Relaxed structures: TiWPd2Si4

One point defect at a time was put into TiWPd2Si4: Ti-on-Pd antisite (next to 2 Pd, 8 Si and 4 W); W vacancy; Pd-on-W antisite. The perfect cell has 32 atoms. Its lattice was held, and the atoms relaxed.

TiWPd2Si4 (P4/mmm), relaxed in PBEsol (VASP):
{"group": "P4/mmm", "cell": {"a": 4.14, "c": 6.451}, "sites": [["Pd", "1a", 0, 0, 0], ["Pd", "1b", 0, 0, 0.5], ["Si", "4i", 0, 0.5, 0.2594], ["Ti", "1c", 0.5, 0.5, 0], ["W", "1d", 0.5, 0.5, 0.5]]}

A neutral Ti-on-Pd antisite (next to 2 Pd, 8 Si and 4 W) in TiWPd2Si4 (P4/mmm), 32-atom cell, relaxed in PBEsol (VASP):
{"group": "Immm", "cell": {"a": 8.279, "b": 8.279, "c": 12.902}, "sites": [["Pd", "2a", 0, 0, 0], ["Pd", "2b", 0, 0.5, 0.5], ["Pd", "2d", 0, 0.5, 0], ["Pd", "4i", 0, 0, 0.2646], ["Pd", "4j", 0, 0.5, 0.25], ["Si", "8l", 0, 0.2474, 0.1222], ["Si", "8l", 0, 0.256, 0.3791], ["Si", "8m", 0.244, 0.5, 0.1208], ["Si", "8m", 0.2474, 0, 0.1222], ["Ti", "2c", 0, 0, 0.5], ["Ti", "8k", 0.25, 0.25, 0.25], ["W", "8n", 0.249, 0.2491, 0.5]]}

A neutral W vacancy in TiWPd2Si4 (P4/mmm), 32-atom cell, relaxed in PBEsol (VASP):
{"group": "Immm", "cell": {"a": 8.279, "b": 8.279, "c": 12.902}, "sites": [["Pd", "8k", 0.25, 0.25, 0.25], ["Pd", "8n", 0.248, 0.2519, 0.5], ["Si", "8l", 0, 0.2497, 0.121], ["Si", "8l", 0, 0.2588, 0.383], ["Si", "8m", 0.241, 0.5, 0.3831], ["Si", "8m", 0.2496, 0, 0.379], ["Ti", "4i", 0, 0, 0.2498], ["Ti", "4j", 0, 0.5, 0.253], ["W", "2a", 0, 0, 0], ["W", "2c", 0, 0, 0.5], ["W", "2d", 0, 0.5, 0]]}

A neutral Pd-on-W antisite in TiWPd2Si4 (P4/mmm), 32-atom cell, relaxed in PBEsol (VASP):
{"group": "Immm", "cell": {"a": 8.279, "b": 8.279, "c": 12.902}, "sites": [["Pd", "2b", 0, 0.5, 0.5], ["Pd", "8k", 0.25, 0.25, 0.25], ["Pd", "8n", 0.2497, 0.2503, 0], ["Si", "8l", 0, 0.2483, 0.3789], ["Si", "8l", 0, 0.2508, 0.1212], ["Si", "8m", 0.2484, 0, 0.121], ["Si", "8m", 0.2492, 0.5, 0.1212], ["Ti", "4i", 0, 0, 0.25], ["Ti", "4j", 0, 0.5, 0.2541], ["W", "2a", 0, 0, 0], ["W", "2c", 0, 0, 0.5], ["W", "2d", 0, 0.5, 0]]}
